Relaxed structures: Ga5P3Sb2

A uniaxial stress strained Ga5P3Sb2 along [11-20]. Positive strain is tensile. Indices refer to the conventional cell of the ordered crystal (R3m). On the cubic axes of the simpler crystal in which P and Sb aren't told apart, [11-20] is of the type <110>. The atoms and the rest of the lattice relaxed, so that the only stress is the imposed one.

Ga5P3Sb2 (R3m), relaxed in PBEsol (our DFT code):
{"group": "R3m", "cell": {"a": 4.035, "c": 49.621}, "sites": [["Ga", "3a", 0, 0, 0.0048], ["Ga", "3a", 0, 0, 0.2025], ["Ga", "3a", 0, 0, 0.4], ["Ga", "3a", 0, 0, 0.5973], ["Ga", "3a", 0, 0, 0.7948], ["P", "3a", 0, 0, 0.3523], ["P", "3a", 0, 0, 0.55], ["P", "3a", 0, 0, 0.7476], ["Sb", "3a", 0, 0, 0.1492], ["Sb", "3a", 0, 0, 0.9516]]}

Ga5P3Sb2 (R3m), relaxed in N12 (VASP):
{"group": "R3m", "cell": {"a": 4.02, "c": 49.516}, "sites": [["Ga", "3a", 0, 0, 0.0048], ["Ga", "3a", 0, 0, 0.2024], ["Ga", "3a", 0, 0, 0.3998], ["Ga", "3a", 0, 0, 0.5973], ["Ga", "3a", 0, 0, 0.7949], ["P", "3a", 0, 0, 0.3522], ["P", "3a", 0, 0, 0.5501], ["P", "3a", 0, 0, 0.7476], ["Sb", "3a", 0, 0, 0.1492], ["Sb", "3a", 0, 0, 0.9516]]}

Ga5P3Sb2 (R3m), relaxed in HSE06 (our DFT code):
{"group": "R3m", "cell": {"a": 4.049, "c": 49.869}, "sites": [["Ga", "3a", 0, 0, 0.2048], ["Ga", "3a", 0, 0, 0.4025], ["Ga", "3a", 0, 0, 0.5999], ["Ga", "3a", 0, 0, 0.7979], ["Ga", "3a", 0, 0, 0.9956], ["P", "3a", 0, 0, 0.2522], ["P", "3a", 0, 0, 0.4499], ["P", "3a", 0, 0, 0.6476], ["Sb", "3a", 0, 0, 0.0486], ["Sb", "3a", 0, 0, 0.851]]}

Ga5P3Sb2 (R3m), relaxed in LDA (CP2K):
{"group": "R3m", "cell": {"a": 4.007, "c": 49.229}, "sites": [["Ga", "3a", 0, 0, 0.0047], ["Ga", "3a", 0, 0, 0.2024], ["Ga", "3a", 0, 0, 0.4], ["Ga", "3a", 0, 0, 0.5974], ["Ga", "3a", 0, 0, 0.7949], ["P", "3a", 0, 0, 0.3522], ["P", "3a", 0, 0, 0.55], ["P", "3a", 0, 0, 0.7476], ["Sb", "3a", 0, 0, 0.1492], ["Sb", "3a", 0, 0, 0.9515]]}

Ga5P3Sb2 (R3m), -0.8% uniaxial strain along [11-20], relaxed in PBEsol (our DFT code):
{"group": "Cm", "cell": {"a": 7.008, "b": 4.003, "c": 16.731, "beta": 98.19}, "sites": [["Ga", "2a", 0.0052, 0, 0.0145], ["Ga", "2a", 0.098, 0.5, 0.7917], ["Ga", "2a", 0.2026, 0, 0.6072], ["Ga", "2a", 0.2954, 0.5, 0.3842], ["Ga", "2a", 0.3999, 0, 0.1999], ["P", "2a", 0.0497, 0.5, 0.6501], ["P", "2a", 0.2469, 0.5, 0.2428], ["P", "2a", 0.3521, 0, 0.0569], ["Sb", "2a", 0.1487, 0, 0.4478], ["Sb", "2a", 0.4513, 0.5, 0.855]]}

Ga5P3Sb2 (R3m), -0.8% uniaxial strain along [11-20], relaxed in r2SCAN (our DFT code):
{"group": "Cm", "cell": {"a": 7.027, "b": 4.015, "c": 16.778, "beta": 98.18}, "sites": [["Ga", "2a", 0.0047, 0, 0.0135], ["Ga", "2a", 0.098, 0.5, 0.792], ["Ga", "2a", 0.2024, 0, 0.6068], ["Ga", "2a", 0.2957, 0.5, 0.385], ["Ga", "2a", 0.4, 0, 0.1999], ["P", "2a", 0.0498, 0.5, 0.6504], ["P", "2a", 0.2474, 0.5, 0.2435], ["P", "2a", 0.3522, 0, 0.0571], ["Sb", "2a", 0.1488, 0, 0.4475], ["Sb", "2a", 0.4511, 0.5, 0.8543]]}

Ga5P3Sb2 (R3m), -0.8% uniaxial strain along [11-20], relaxed in HSE06 (our DFT code):
{"group": "Cm", "cell": {"a": 7.019, "b": 4.017, "c": 16.818, "beta": 98.14}, "sites": [["Ga", "2a", 0.0046, 0, 0.0131], ["Ga", "2a", 0.0976, 0.5, 0.7923], ["Ga", "2a", 0.2023, 0, 0.6061], ["Ga", "2a", 0.2949, 0.5, 0.3853], ["Ga", "2a", 0.4003, 0, 0.2001], ["P", "2a", 0.0501, 0.5, 0.6505], ["P", "2a", 0.2478, 0.5, 0.2436], ["P", "2a", 0.3522, 0, 0.0573], ["Sb", "2a", 0.1488, 0, 0.4474], ["Sb", "2a", 0.4515, 0.5, 0.8544]]}

Ga5P3Sb2 (R3m), -0.8% uniaxial strain along [11-20], relaxed in HISS (our DFT code):
{"group": "Cm", "cell": {"a": 6.971, "b": 3.989, "c": 16.713, "beta": 98.14}, "sites": [["Ga", "2a", 0.0044, 0, 0.013], ["Ga", "2a", 0.0977, 0.5, 0.7921], ["Ga", "2a", 0.2023, 0, 0.6063], ["Ga", "2a", 0.2951, 0.5, 0.3853], ["Ga", "2a", 0.4002, 0, 0.2], ["P", "2a", 0.05, 0.5, 0.6505], ["P", "2a", 0.2478, 0.5, 0.2437], ["P", "2a", 0.3521, 0, 0.0572], ["Sb", "2a", 0.1488, 0, 0.4475], ["Sb", "2a", 0.4515, 0.5, 0.8543]]}

Ga5P3Sb2 (R3m), +0.8% uniaxial strain along [11-20], relaxed in PBEsol (our DFT code):
{"group": "Cm", "cell": {"a": 6.97, "b": 4.068, "c": 16.676, "beta": 97.84}, "sites": [["Ga", "2a", 0.1, 0.5, 0.8], ["Ga", "2a", 0.2057, 0, 0.6155], ["Ga", "2a", 0.2977, 0.5, 0.3927], ["Ga", "2a", 0.4036, 0, 0.208], ["Ga", "2a", 0.4955, 0.5, 0.9854], ["P", "2a", 0.1476, 0.5, 0.9433], ["P", "2a", 0.2518, 0, 0.7574], ["P", "2a", 0.4497, 0, 0.35], ["Sb", "2a", 0.0482, 0, 0.1453], ["Sb", "2a", 0.3502, 0.5, 0.5525]]}

Ga5P3Sb2 (R3m), +0.8% uniaxial strain along [11-20], relaxed in r2SCAN (our DFT code):
{"group": "Cm", "cell": {"a": 6.993, "b": 4.08, "c": 16.727, "beta": 97.85}, "sites": [["Ga", "2a", 0.1001, 0.5, 0.7999], ["Ga", "2a", 0.2055, 0, 0.6147], ["Ga", "2a", 0.2979, 0.5, 0.3931], ["Ga", "2a", 0.4032, 0, 0.2078], ["Ga", "2a", 0.4957, 0.5, 0.9863], ["P", "2a", 0.1476, 0.5, 0.943], ["P", "2a", 0.2518, 0, 0.7567], ["P", "2a", 0.4497, 0, 0.3498], ["Sb", "2a", 0.0482, 0, 0.1459], ["Sb", "2a", 0.3504, 0.5, 0.5528]]}

Ga5P3Sb2 (R3m), +0.8% uniaxial strain along [11-20], relaxed in HSE06 (our DFT code):
{"group": "Cm", "cell": {"a": 7.01, "b": 4.082, "c": 16.754, "beta": 97.87}, "sites": [["Ga", "2a", 0.0999, 0.5, 0.7997], ["Ga", "2a", 0.2051, 0, 0.6142], ["Ga", "2a", 0.2977, 0.5, 0.3936], ["Ga", "2a", 0.4029, 0, 0.2073], ["Ga", "2a", 0.4955, 0.5, 0.9868], ["P", "2a", 0.1472, 0.5, 0.943], ["P", "2a", 0.2519, 0, 0.7565], ["P", "2a", 0.4494, 0, 0.3497], ["Sb", "2a", 0.0492, 0, 0.1461], ["Sb", "2a", 0.3513, 0.5, 0.553]]}

Ga5P3Sb2 (R3m), +0.8% uniaxial strain along [11-20], relaxed in HISS (our DFT code):
{"group": "Cm", "cell": {"a": 6.959, "b": 4.053, "c": 16.647, "beta": 97.83}, "sites": [["Ga", "2a", 0.0999, 0.5, 0.7998], ["Ga", "2a", 0.2056, 0, 0.6142], ["Ga", "2a", 0.2973, 0.5, 0.3935], ["Ga", "2a", 0.4035, 0, 0.2075], ["Ga", "2a", 0.495, 0.5, 0.9869], ["P", "2a", 0.1466, 0.5, 0.943], ["P", "2a", 0.2519, 0, 0.7564], ["P", "2a", 0.4491, 0, 0.3497], ["Sb", "2a", 0.0495, 0, 0.1461], ["Sb", "2a", 0.3516, 0.5, 0.5529]]}

Ga5P3Sb2 (R3m), +1.6% uniaxial strain along [11-20], relaxed in PBEsol (our DFT code):
{"group": "Cm", "cell": {"a": 6.948, "b": 4.1, "c": 16.65, "beta": 97.64}, "sites": [["Ga", "2a", 0.0999, 0.5, 0.7999], ["Ga", "2a", 0.2062, 0, 0.6153], ["Ga", "2a", 0.2978, 0.5, 0.3926], ["Ga", "2a", 0.4048, 0, 0.2079], ["Ga", "2a", 0.4958, 0.5, 0.9854], ["P", "2a", 0.1474, 0.5, 0.9434], ["P", "2a", 0.2512, 0, 0.7574], ["P", "2a", 0.4493, 0, 0.3501], ["Sb", "2a", 0.0481, 0, 0.1454], ["Sb", "2a", 0.3494, 0.5, 0.5526]]}

Ga5P3Sb2 (R3m), +1.6% uniaxial strain along [11-20], relaxed in N12 (VASP):
{"group": "Cm", "cell": {"a": 6.925, "b": 4.084, "c": 16.615, "beta": 97.64}, "sites": [["Ga", "2a", 0.1, 0.5, 0.8005], ["Ga", "2a", 0.2061, 0, 0.6149], ["Ga", "2a", 0.2982, 0.5, 0.3927], ["Ga", "2a", 0.4047, 0, 0.2079], ["Ga", "2a", 0.4954, 0.5, 0.9853], ["P", "2a", 0.1472, 0.5, 0.9434], ["P", "2a", 0.2513, 0, 0.7571], ["P", "2a", 0.4496, 0, 0.3499], ["Sb", "2a", 0.0481, 0, 0.1455], ["Sb", "2a", 0.3495, 0.5, 0.5527]]}

Ga5P3Sb2 (R3m), +1.6% uniaxial strain along [11-20], relaxed in r2SCAN (our DFT code):
{"group": "Cm", "cell": {"a": 6.978, "b": 4.112, "c": 16.7, "beta": 97.69}, "sites": [["Ga", "2a", 0.1001, 0.5, 0.7999], ["Ga", "2a", 0.206, 0, 0.6145], ["Ga", "2a", 0.2981, 0.5, 0.393], ["Ga", "2a", 0.4037, 0, 0.2076], ["Ga", "2a", 0.4961, 0.5, 0.9862], ["P", "2a", 0.1476, 0.5, 0.9431], ["P", "2a", 0.2515, 0, 0.7567], ["P", "2a", 0.4495, 0, 0.3498], ["Sb", "2a", 0.0477, 0, 0.1461], ["Sb", "2a", 0.3499, 0.5, 0.5529]]}

Ga5P3Sb2 (R3m), +1.6% uniaxial strain along [11-20], relaxed in HISS (our DFT code):
{"group": "Cm", "cell": {"a": 6.945, "b": 4.085, "c": 16.621, "beta": 97.67}, "sites": [["Ga", "2a", 0.0997, 0.5, 0.7997], ["Ga", "2a", 0.2063, 0, 0.614], ["Ga", "2a", 0.2973, 0.5, 0.3936], ["Ga", "2a", 0.4043, 0, 0.2072], ["Ga", "2a", 0.4949, 0.5, 0.987], ["P", "2a", 0.1462, 0.5, 0.9431], ["P", "2a", 0.2514, 0, 0.7564], ["P", "2a", 0.4486, 0, 0.3497], ["Sb", "2a", 0.0497, 0, 0.1464], ["Sb", "2a", 0.3517, 0.5, 0.5531]]}

Ga5P3Sb2 (R3m), +1.6% uniaxial strain along [11-20], relaxed in LDA (CP2K):
{"group": "Cm", "cell": {"a": 6.902, "b": 4.071, "c": 16.518, "beta": 97.66}, "sites": [["Ga", "2a", 0.1, 0.5, 0.7998], ["Ga", "2a", 0.2061, 0, 0.6148], ["Ga", "2a", 0.2979, 0.5, 0.3928], ["Ga", "2a", 0.4044, 0, 0.2076], ["Ga", "2a", 0.496, 0.5, 0.9857], ["P", "2a", 0.1475, 0.5, 0.9435], ["P", "2a", 0.2512, 0, 0.7572], ["P", "2a", 0.4493, 0, 0.3501], ["Sb", "2a", 0.048, 0, 0.1457], ["Sb", "2a", 0.3496, 0.5, 0.5528]]}

Ga5P3Sb2 (R3m), +1.6% uniaxial strain along [11-20], other dimensions held, relaxed in PBEsol (our DFT code):
{"group": "Cm", "cell": {"a": 6.989, "b": 4.1, "c": 16.704, "beta": 98.02}, "sites": [["Ga", "2a", 0.1, 0.5, 0.7999], ["Ga", "2a", 0.2056, 0, 0.6152], ["Ga", "2a", 0.2981, 0.5, 0.3926], ["Ga", "2a", 0.4041, 0, 0.2078], ["Ga", "2a", 0.4961, 0.5, 0.9854], ["P", "2a", 0.1478, 0.5, 0.9434], ["P", "2a", 0.2514, 0, 0.7573], ["P", "2a", 0.4497, 0, 0.3501], ["Sb", "2a", 0.0478, 0, 0.1456], ["Sb", "2a", 0.3493, 0.5, 0.5527]]}

Ga5P3Sb2 (R3m), +1.6% uniaxial strain along [11-20], other dimensions held, relaxed in r2SCAN (our DFT code):
{"group": "Cm", "cell": {"a": 7.01, "b": 4.112, "c": 16.754, "beta": 98.02}, "sites": [["Ga", "2a", 0.1001, 0.5, 0.7999], ["Ga", "2a", 0.2056, 0, 0.6145], ["Ga", "2a", 0.2983, 0.5, 0.393], ["Ga", "2a", 0.4034, 0, 0.2076], ["Ga", "2a", 0.4963, 0.5, 0.9863], ["P", "2a", 0.1478, 0.5, 0.9431], ["P", "2a", 0.2515, 0, 0.7566], ["P", "2a", 0.4497, 0, 0.3497], ["Sb", "2a", 0.0476, 0, 0.1462], ["Sb", "2a", 0.3496, 0.5, 0.553]]}

Ga5P3Sb2 (R3m), +1.6% uniaxial strain along [11-20], other dimensions held, relaxed in HSE06 (our DFT code):
{"group": "Cm", "cell": {"a": 7.014, "b": 4.114, "c": 16.783, "beta": 98.01}, "sites": [["Ga", "2a", 0.0999, 0.5, 0.7996], ["Ga", "2a", 0.2054, 0, 0.614], ["Ga", "2a", 0.298, 0.5, 0.3938], ["Ga", "2a", 0.4034, 0, 0.2071], ["Ga", "2a", 0.4959, 0.5, 0.987], ["P", "2a", 0.147, 0.5, 0.943], ["P", "2a", 0.2515, 0, 0.7564], ["P", "2a", 0.4492, 0, 0.3496], ["Sb", "2a", 0.0489, 0, 0.1464], ["Sb", "2a", 0.3509, 0.5, 0.5532]]}

Ga5P3Sb2 (R3m), +1.6% uniaxial strain along [11-20], other dimensions held, relaxed in HISS (our DFT code):
{"group": "Cm", "cell": {"a": 6.965, "b": 4.085, "c": 16.68, "beta": 98.0}, "sites": [["Ga", "2a", 0.0998, 0.5, 0.7997], ["Ga", "2a", 0.206, 0, 0.614], ["Ga", "2a", 0.2976, 0.5, 0.3937], ["Ga", "2a", 0.4041, 0, 0.2072], ["Ga", "2a", 0.4954, 0.5, 0.987], ["P", "2a", 0.1465, 0.5, 0.943], ["P", "2a", 0.2513, 0, 0.7563], ["P", "2a", 0.4488, 0, 0.3496], ["Sb", "2a", 0.0493, 0, 0.1464], ["Sb", "2a", 0.3512, 0.5, 0.5531]]}
